Cubic Ni7Sb from first principles

Ni7Sb was built from Pt7Sb (Fm-3m) by replacing Pt by Ni.

How was it computed?
VASP relaxed the cell in r2SCAN, with PBE PAW potentials (Ni, Sb), a 450 eV cutoff, Gaussian smearing of 0.1 eV. That geometry also served for LDA (Quantum ESPRESSO). A copy was also relaxed with PBEsol (VASP) and the machine-learned potential PET-OMat-S.

Computing times, on virtual CPUs of a shared Intel Xeon server
Method | k-points | One run
r2SCAN (VASP) | 8×8×8 | not given
PBEsol (VASP) | 8×8×8 | not given
LDA (Quantum ESPRESSO) | 8×8×8 | 4.1 min on 4 CPUs
rSCAN (VASP) | 8×8×8 | not given
PET-OMat-S | n/a | under 1 s on 1 CPU
One run is the wall time to compute the 8-atom cell from scratch, at fixed geometry with those k-points, plus any analysis of its bands, orbitals and charges, which differs between methods.

r2SCAN tends to overstate a metal's moments. The density of states is a broadened average over interpolated bands, and can be 20% or more from the value at the Fermi level itself. Bulk Ni7Sb was computed with parallel spins. At its relaxed geometry under PBEsol, the lower of two antiparallel starts ends about 45 meV per magnetic atom higher, and no other order was tried. That test may not hold for r2SCAN, which finds much larger moments.

What does the calculation predict?
Property | r2SCAN | PBEsol | PET-OMat-S | LDA
Formation energy (eV/atom) | −0.005 | −0.054 | −0.032 | n/a
Spin moment per atom (μB) | 0.41 | 0.23 | n/a | 0.21
Volume per atom (Å³) | 11.61 | 11.43 | 11.83 | n/a
Bulk modulus (GPa) | n/a | 207 | 178 | n/a
Density of states at E_F (states/eV per atom) | 1.12 | 1.39 | n/a | 1.44
Shear modulus (GPa) | n/a | 78 | 66 | n/a
Debye temperature from elasticity (K) | n/a | 421 | 390 | n/a

It has no band gap in r2SCAN, and the states at the Fermi level are mainly Ni d.

What is known of its stability?
At 0 K, PET-OMat-S finds no imaginary vibration in a supercell of 64 atoms.

Where are the atoms?
The crystal is cubic (Fm-3m). Its primitive cell in fractional coordinates:
a, b, c = 5.084, 5.084, 5.084 Å; α, β, γ = 60°, 60°, 60°
Sb 0 0 0
Ni 0.5 0.5 0.5
Ni 0 0.5 0
Ni 0.5 0 0
Ni 0 0.5 0.5
Ni 0.5 0 0.5
Ni 0 0 0.5
Ni 0.5 0.5 0